Relaxed structures: Ti3TaRu3Co

One point defect at a time was put into Ti3TaRu3Co: Ru-on-Co antisite; Ru vacancy (next to 1 Co, 5 Ru, 4 Ta and 4 Ti). The perfect cell has 32 atoms. Its lattice was held, and the atoms relaxed.

Ti3TaRu3Co (P4mm), spin-polarized, relaxed in r2SCAN:
{"group": "P4mm", "cell": {"a": 3.069, "c": 12.301}, "sites": [["Co", "1a", 0, 0, 0.3796], ["Ru", "1a", 0, 0, 0.1229], ["Ru", "1a", 0, 0, 0.6244], ["Ru", "1a", 0, 0, 0.8741], ["Ta", "1b", 0.5, 0.5, 0.2545], ["Ti", "1b", 0.5, 0.5, 0.4995], ["Ti", "1b", 0.5, 0.5, 0.748], ["Ti", "1b", 0.5, 0.5, 0.9969]]}

A neutral Ru-on-Co antisite in Ti3TaRu3Co (P4mm), 32-atom cell, spin-polarized, relaxed in r2SCAN:
{"group": "I4mm", "cell": {"a": 6.139, "c": 24.601}, "sites": [["Co", "2a", 0, 0, 0.0597], ["Co", "4b", 0, 0.5, 0.0601], ["Ru", "2a", 0, 0, 0.1894], ["Ru", "2a", 0, 0, 0.3131], ["Ru", "2a", 0, 0, 0.4376], ["Ru", "2a", 0, 0, 0.5613], ["Ru", "2a", 0, 0, 0.6886], ["Ru", "2a", 0, 0, 0.8129], ["Ru", "2a", 0, 0, 0.9372], ["Ru", "4b", 0, 0.5, 0.1887], ["Ru", "4b", 0, 0.5, 0.3129], ["Ru", "4b", 0, 0.5, 0.4376], ["Ta", "8c", 0.2472, 0.2472, 0.1232], ["Ti", "8c", 0.2482, 0.2482, 0.9995], ["Ti", "8c", 0.2494, 0.2494, 0.7518], ["Ti", "8c", 0.2496, 0.2496, 0.3758]]}

A neutral Ru-on-Co antisite in Ti3TaRu3Co (P4mm), 32-atom cell, spin-polarized, relaxed in PBEsol:
{"group": "I4mm", "cell": {"a": 6.092, "c": 24.379}, "sites": [["Co", "2a", 0, 0, 0.059], ["Co", "4b", 0, 0.5, 0.0594], ["Ru", "2a", 0, 0, 0.1897], ["Ru", "2a", 0, 0, 0.3133], ["Ru", "2a", 0, 0, 0.4379], ["Ru", "2a", 0, 0, 0.5605], ["Ru", "2a", 0, 0, 0.6888], ["Ru", "2a", 0, 0, 0.8131], ["Ru", "2a", 0, 0, 0.9377], ["Ru", "4b", 0, 0.5, 0.189], ["Ru", "4b", 0, 0.5, 0.3131], ["Ru", "4b", 0, 0.5, 0.438], ["Ta", "8c", 0.2471, 0.2471, 0.1229], ["Ti", "8c", 0.248, 0.248, 0.9996], ["Ti", "8c", 0.2494, 0.2494, 0.7519], ["Ti", "8c", 0.2496, 0.2496, 0.3759]]}

A neutral Ru vacancy (next to 1 Co, 5 Ru, 4 Ta and 4 Ti) in Ti3TaRu3Co (P4mm), 32-atom cell, spin-polarized, relaxed in r2SCAN:
{"group": "I4mm", "cell": {"a": 6.139, "c": 24.601}, "sites": [["Co", "2a", 0, 0, 0.0631], ["Co", "2a", 0, 0, 0.5605], ["Co", "4b", 0, 0.5, 0.0606], ["Ru", "2a", 0, 0, 0.1879], ["Ru", "2a", 0, 0, 0.3119], ["Ru", "2a", 0, 0, 0.4382], ["Ru", "2a", 0, 0, 0.8136], ["Ru", "2a", 0, 0, 0.9387], ["Ru", "4b", 0, 0.5, 0.1878], ["Ru", "4b", 0, 0.5, 0.3125], ["Ru", "4b", 0, 0.5, 0.4381], ["Ta", "8c", 0.2444, 0.2444, 0.6242], ["Ti", "8c", 0.2451, 0.2451, 0.7497], ["Ti", "8c", 0.2495, 0.2495, 0.3754], ["Ti", "8c", 0.2496, 0.2496, 0.0006]]}

A neutral Ru vacancy (next to 1 Co, 5 Ru, 4 Ta and 4 Ti) in Ti3TaRu3Co (P4mm), 32-atom cell, spin-polarized, relaxed in PBEsol (doubtful):
{"group": "I4mm", "cell": {"a": 6.092, "c": 24.379}, "sites": [["Co", "2a", 0, 0, 0.0642], ["Co", "2a", 0, 0, 0.5606], ["Co", "4b", 0, 0.5, 0.0602], ["Ru", "2a", 0, 0, 0.1875], ["Ru", "2a", 0, 0, 0.3116], ["Ru", "2a", 0, 0, 0.4391], ["Ru", "2a", 0, 0, 0.8138], ["Ru", "2a", 0, 0, 0.9396], ["Ru", "4b", 0, 0.5, 0.1871], ["Ru", "4b", 0, 0.5, 0.3125], ["Ru", "4b", 0, 0.5, 0.439], ["Ta", "8c", 0.2445, 0.2445, 0.623], ["Ti", "8c", 0.2447, 0.2447, 0.7494], ["Ti", "8c", 0.249, 0.249, 0.0012], ["Ti", "8c", 0.2494, 0.2494, 0.3757]]}
